Computed properties of La2AgCuSi2 (P-6m2)

The starting structure is that of GdCuSi (P-6m2), with half of the Cu replaced by Ag and Gd replaced by La in one ordered arrangement.

We optimised the atoms and lattice with plane-wave PBEsol in Quantum ESPRESSO, keeping the symmetry. For comparison we relaxed it with the machine-learned potential MACE-MPA-0.

Computing times, on virtual CPUs of a shared server
Method | k-points | One run
PBEsol (Quantum ESPRESSO) | 11×11×5 | 1.8 min on 8 CPUs
MACE-MPA-0 | n/a | under 1 s on 1 CPU
One run is the wall time to compute the 6-atom cell from scratch, at fixed geometry with those k-points, plus any analysis of its bands, orbitals and charges, which differs between methods.

The density of states is a broadened average over interpolated bands, and can be 20% or more from the value at the Fermi level itself.

The crystal is hexagonal (P-6m2). Its primitive cell in POSCAR format:
La2AgCuSi2
1.0
4.2407 0 0
-2.1203 3.6726 0
0 0 8.4111
Si Cu Ag La
2 1 1 2
Direct
0.3333 0.6667 0
0.3333 0.6667 0.5
0 0 0.5
0 0 0
0.6667 0.3333 0.7413
0.6667 0.3333 0.2587

Property | Method and value
Formation energy (eV/atom) | PBEsol gives −0.568, MACE-MPA-0 gives −0.559
Volume per atom (Å³) | PBEsol gives 21.83, MACE-MPA-0 gives 22.93
Bulk modulus (GPa) | MACE-MPA-0 gives 59
Density of states at E_F (states/eV per atom) | PBEsol gives 0.65

It has no band gap in PBEsol.

At 0 K, MACE-MPA-0 finds no imaginary vibration in a supercell of 24 atoms.